Relaxed structures: Ga7P4As2Sb

In Ga7P4As2Sb, every Ga atom was replaced by Al or In. Each began in the structure of Ga7P4As2Sb, and the atoms and the lattice relaxed within its symmetry.

Ga7P4As2Sb (R3m), relaxed in r2SCAN:
{"group": "R3m", "cell": {"a": 3.965, "c": 68.142}, "sites": [["As", "3a", 0, 0, 0.7467], ["As", "3a", 0, 0, 0.8948], ["Ga", "3a", 0, 0, 0.1468], ["Ga", "3a", 0, 0, 0.2861], ["Ga", "3a", 0, 0, 0.4257], ["Ga", "3a", 0, 0, 0.5738], ["Ga", "3a", 0, 0, 0.7107], ["Ga", "3a", 0, 0, 0.8588], ["Ga", "3a", 0, 0, 0.9984], ["P", "3a", 0, 0, 0.0332], ["P", "3a", 0, 0, 0.1813], ["P", "3a", 0, 0, 0.3208], ["P", "3a", 0, 0, 0.6085], ["Sb", "3a", 0, 0, 0.4643]]}

Ga7P4As2Sb (R3m), relaxed in PBEsol:
{"group": "R3m", "cell": {"a": 3.956, "c": 67.993}, "sites": [["As", "3a", 0, 0, 0.1051], ["As", "3a", 0, 0, 0.2534], ["Ga", "3a", 0, 0, 0.0017], ["Ga", "3a", 0, 0, 0.1411], ["Ga", "3a", 0, 0, 0.2895], ["Ga", "3a", 0, 0, 0.426], ["Ga", "3a", 0, 0, 0.5744], ["Ga", "3a", 0, 0, 0.7139], ["Ga", "3a", 0, 0, 0.853], ["P", "3a", 0, 0, 0.3914], ["P", "3a", 0, 0, 0.6792], ["P", "3a", 0, 0, 0.8186], ["P", "3a", 0, 0, 0.9669], ["Sb", "3a", 0, 0, 0.5358]]}

Al7P4As2Sb (R3m), relaxed in PBEsol (doubtful: two programs disagree under PBEsol):
{"group": "R3m", "cell": {"a": 3.971, "c": 68.361}, "sites": [["Al", "3a", 0, 0, 0.1472], ["Al", "3a", 0, 0, 0.2861], ["Al", "3a", 0, 0, 0.4253], ["Al", "3a", 0, 0, 0.574], ["Al", "3a", 0, 0, 0.7104], ["Al", "3a", 0, 0, 0.8591], ["Al", "3a", 0, 0, 0.9983], ["As", "3a", 0, 0, 0.7464], ["As", "3a", 0, 0, 0.895], ["P", "3a", 0, 0, 0.033], ["P", "3a", 0, 0, 0.1817], ["P", "3a", 0, 0, 0.3208], ["P", "3a", 0, 0, 0.6087], ["Sb", "3a", 0, 0, 0.4639]]}

In7P4As2Sb (R3m), relaxed in PBEsol:
{"group": "R3m", "cell": {"a": 4.26, "c": 73.282}, "sites": [["As", "3a", 0, 0, 0.7467], ["As", "3a", 0, 0, 0.8948], ["In", "3a", 0, 0, 0.1469], ["In", "3a", 0, 0, 0.2861], ["In", "3a", 0, 0, 0.4256], ["In", "3a", 0, 0, 0.5738], ["In", "3a", 0, 0, 0.7106], ["In", "3a", 0, 0, 0.8589], ["In", "3a", 0, 0, 0.9984], ["P", "3a", 0, 0, 0.0333], ["P", "3a", 0, 0, 0.1814], ["P", "3a", 0, 0, 0.3209], ["P", "3a", 0, 0, 0.6086], ["Sb", "3a", 0, 0, 0.464]]}

Al7P4As2Sb (R3m), held on the lattice of Ga7P4As2Sb, relaxed in r2SCAN:
{"group": "R3m", "cell": {"a": 3.966, "c": 68.122}, "sites": [["Al", "3a", 0, 0, 0.0016], ["Al", "3a", 0, 0, 0.141], ["Al", "3a", 0, 0, 0.2894], ["Al", "3a", 0, 0, 0.4261], ["Al", "3a", 0, 0, 0.5746], ["Al", "3a", 0, 0, 0.7139], ["Al", "3a", 0, 0, 0.853], ["As", "3a", 0, 0, 0.105], ["As", "3a", 0, 0, 0.2535], ["P", "3a", 0, 0, 0.3914], ["P", "3a", 0, 0, 0.6792], ["P", "3a", 0, 0, 0.8184], ["P", "3a", 0, 0, 0.9669], ["Sb", "3a", 0, 0, 0.536]]}

Al7P4As2Sb (R3m), held on the lattice of Ga7P4As2Sb, relaxed in PBEsol:
{"group": "R3m", "cell": {"a": 3.957, "c": 67.973}, "sites": [["Al", "3a", 0, 0, 0.1472], ["Al", "3a", 0, 0, 0.2861], ["Al", "3a", 0, 0, 0.4252], ["Al", "3a", 0, 0, 0.574], ["Al", "3a", 0, 0, 0.7103], ["Al", "3a", 0, 0, 0.8591], ["Al", "3a", 0, 0, 0.9982], ["As", "3a", 0, 0, 0.7464], ["As", "3a", 0, 0, 0.895], ["P", "3a", 0, 0, 0.033], ["P", "3a", 0, 0, 0.1818], ["P", "3a", 0, 0, 0.3209], ["P", "3a", 0, 0, 0.6087], ["Sb", "3a", 0, 0, 0.4639]]}
